Crystal record: Cd3SnSeTe3 (P4/mmm)

This crystal was derived from Pb3SnSeTe3 (P4/mmm; itself made from Pb3SnTe4 by substitution) by replacing Pb by Cd.

How was it computed?
r2SCAN: meta-GGA DFT (our DFT code), gave the structure
PBEsol: plane-wave DFT (our DFT code), relaxed for itself
PET-OMAD-S: machine-learned potential, relaxed for itself
OFR2: meta-GGA DFT (VASP), relaxed for itself

Computing times, on virtual CPUs of a shared AMD EPYC server
Method | k-points | One run
r2SCAN (our DFT code) | 8×8×3 | 53 s on 1 CPU
PBEsol (our DFT code) | 8×8×3 | 34 s on 1 CPU
SCAN (VASP) | 8×8×3 | not given
OFR2 (VASP) | 8×8×3 | not given
HSEsol (our DFT code) | 8×8×3 | 39 s on 8 CPUs
HSE06 (our DFT code) | 8×8×3 | 42 s on 8 CPUs
PET-OMAD-S | n/a | under 1 s on 1 CPU
One run is the wall time to compute the 8-atom cell from scratch, at fixed geometry with those k-points, plus any analysis of its bands, orbitals and charges, which differs between methods.

A machine-learned potential finds that this structure, once disturbed, distorts and gains at least 39 meV per atom. OFR2 is an orbital-free form of r2SCAN, made for metals, which takes the density's Laplacian in place of the kinetic energy density. The density of states is a broadened average over interpolated bands, and can be 20% or more from the value at the Fermi level itself.

Where are the atoms?
Tetragonal, P4/mmm (No. 123), with a = 4.306 Å, c = 12.044 Å
Se 1d (1/2, 1/2, 1/2)
Sn 1a (0, 0, 0)
Te 2g (0, 0, 0.2584), 1c (1/2, 1/2, 0)
Cd 2h (1/2, 1/2, 0.2664), 1b (0, 0, 1/2)

What is known of its stability?
At 0 K, r2SCAN finds it unstable, with imaginary vibration at the zone centre (down to 50i cm⁻¹).

What does the calculation predict?
Formation energy (eV/atom): r2SCAN gives −0.409, PBEsol gives −0.304, PET-OMAD-S gives −0.300, OFR2 gives −0.369
Volume per atom (Å³): r2SCAN gives 27.91, PBEsol gives 26.84, PET-OMAD-S gives 26.81, OFR2 gives 27.04
Bulk modulus (GPa): PBEsol gives 55, PET-OMAD-S gives 52
Density of states at E_F (states/eV per atom): r2SCAN gives 0.20, PBEsol gives 0.24, OFR2 gives 0.22
Shear modulus (GPa): PBEsol gives 24, PET-OMAD-S gives 23
Debye temperature from elasticity (K): PBEsol gives 205, PET-OMAD-S gives 201
Highest phonon at Γ (cm⁻¹): r2SCAN gives 150, PBEsol gives 148, PET-OMAD-S gives 146

It has no band gap in r2SCAN. It has none in HSEsol or HSE06 either.